Computed properties of Na2GeWSe6 (R3)

This crystal was built from Li2GeMoS6 (R3; itself made from LiAsO3 by substitution) by replacing Mo by W, then replacing S by Se, then replacing Li by Na.

How was it computed?
We optimised the atoms and lattice with plane-wave PBEsol in GPAW, keeping the symmetry. For comparison we relaxed it with the machine-learned potential PET-OMat-S.

Computing times, on virtual CPUs of a shared server
Method | k-points | One run
PBEsol (GPAW) | 5×5×5 | 2.5 min on 2 CPUs
PET-OMat-S | n/a | under 1 s on 1 CPU
One run is the wall time to compute the 10-atom cell from scratch, at fixed geometry with those k-points, plus any analysis of its bands, orbitals and charges, which differs between methods.

A machine-learned potential finds that this structure, once disturbed, distorts and gains at least 42 meV per atom.

Where are the atoms?
data_Na2GeWSe6
_symmetry_space_group_name_H-M 'R3'
_symmetry_Int_Tables_number 146
_cell_length_a 6.688
_cell_length_b 6.688
_cell_length_c 19.333
_cell_angle_alpha 90
_cell_angle_beta 90
_cell_angle_gamma 120
loop_
_atom_site_label
_atom_site_fract_x
_atom_site_fract_y
_atom_site_fract_z
Na1 0 0 0.8694
Na2 0 0 0.133
Se1 0.6082 0.0127 0.0756
Se2 0.055 0.3023 0.2571
Ge1 0 0 0.6485
W1 0 0 0.3511

Na has 6 Se at 2.89 to 3.16 Å; Ge has 6 Se at 2.48 to 2.68 Å; W has 6 Se at 2.39 to 2.60 Å.

What is known of its stability?
At 0 K, PET-OMat-S finds it unstable, with imaginary vibration at the zone centre (down to 44i cm⁻¹).

What does the calculation predict?
Formation energy (eV/atom): PBEsol gives −0.427, PET-OMat-S gives −0.445
Volume per atom (Å³): PBEsol gives 24.96, PET-OMat-S gives 26.80

It has no band gap in PBEsol.